Relaxed structures: PbSnSSe

In PbSnSSe, one Sn atom in 7 was replaced by Al, In or Bi. All runs used one cell of 28 atoms, in which the atoms and the lattice relaxed.

Al substituting for Sn in PbSnSSe (R3m), 1 in 7, relaxed in PBEsol (VASP):
{"group": "R3", "cell": {"a": 11.056, "c": 20.224}, "sites": [["Al", "3a", 0, 0, 0.0431], ["Pb", "3a", 0, 0, 0.5317], ["Pb", "9b", 0.0397, 0.2356, 0.1969], ["Pb", "9b", 0.1412, 0.7108, 0.5342], ["S", "3a", 0, 0, 0.7855], ["S", "9b", 0.0544, 0.2415, 0.4494], ["S", "9b", 0.1619, 0.6935, 0.7748], ["Se", "3a", 0, 0, 0.2871], ["Se", "9b", 0.0319, 0.208, 0.9619], ["Se", "9b", 0.1476, 0.7221, 0.289], ["Sn", "9b", 0.0491, 0.2377, 0.7064], ["Sn", "9b", 0.1459, 0.7185, 0.0382]]}

In substituting for Sn in PbSnSSe (R3m), 1 in 7, relaxed in PBEsol (VASP):
{"group": "R3", "cell": {"a": 11.083, "c": 20.413}, "sites": [["In", "3a", 0, 0, 0.8968], ["Pb", "3a", 0, 0, 0.3897], ["Pb", "9b", 0.0459, 0.2375, 0.0564], ["Pb", "9b", 0.1417, 0.7127, 0.3895], ["S", "3a", 0, 0, 0.6401], ["S", "9b", 0.0481, 0.2386, 0.3065], ["S", "9b", 0.1468, 0.7114, 0.6388], ["Se", "3a", 0, 0, 0.1456], ["Se", "9b", 0.0452, 0.2334, 0.813], ["Se", "9b", 0.143, 0.7148, 0.1457], ["Sn", "9b", 0.0483, 0.2387, 0.5631], ["Sn", "9b", 0.1436, 0.7161, 0.8963]]}

Bi substituting for Sn in PbSnSSe (R3m), 1 in 7, relaxed in PBEsol (VASP):
{"group": "R3", "cell": {"a": 11.07, "c": 20.673}, "sites": [["Bi", "3a", 0, 0, 0.0386], ["Pb", "3a", 0, 0, 0.5322], ["Pb", "9b", 0.0502, 0.2399, 0.1984], ["Pb", "9b", 0.1432, 0.7159, 0.5321], ["S", "3a", 0, 0, 0.7833], ["S", "9b", 0.0482, 0.2375, 0.4496], ["S", "9b", 0.1456, 0.7123, 0.7828], ["Se", "3a", 0, 0, 0.2884], ["Se", "9b", 0.0459, 0.2354, 0.9556], ["Se", "9b", 0.143, 0.7142, 0.2893], ["Sn", "9b", 0.0458, 0.2355, 0.7058], ["Sn", "9b", 0.1439, 0.7124, 0.0389]]}
